Relaxed structures: InAlPAs

In InAlPAs at 1 GPa, every In atom was replaced by Y, Sb or Tl. Each began in the structure of InAlPAs, and the atoms and the lattice relaxed at 1 GPa within its symmetry.

YAlPAs (Pmm2), at 1 GPa, relaxed in PBE (GPAW):
{"group": "Pmm2", "cell": {"a": 4.096, "b": 4.185, "c": 6.22}, "sites": [["Al", "1a", 0, 0, 0.9923], ["As", "1b", 0, 0.5, 0.2135], ["P", "1c", 0.5, 0, 0.7834], ["Y", "1d", 0.5, 0.5, 0.5108]]}

SbAlPAs (Pmm2), at 1 GPa, relaxed in PBE (GPAW) (doubtful):
{"group": "Pmm2", "cell": {"a": 3.957, "b": 4.406, "c": 6.031}, "sites": [["Al", "1a", 0, 0, 0.9917], ["As", "1b", 0, 0.5, 0.2011], ["P", "1c", 0.5, 0, 0.7787], ["Sb", "1d", 0.5, 0.5, 0.5285]]}

TlAlPAs (Pmm2), at 1 GPa, relaxed in PBE (GPAW):
{"group": "Pmm2", "cell": {"a": 4.12, "b": 4.16, "c": 5.894}, "sites": [["Al", "1a", 0, 0, 0.9915], ["As", "1b", 0, 0.5, 0.2204], ["P", "1c", 0.5, 0, 0.7784], ["Tl", "1d", 0.5, 0.5, 0.5097]]}
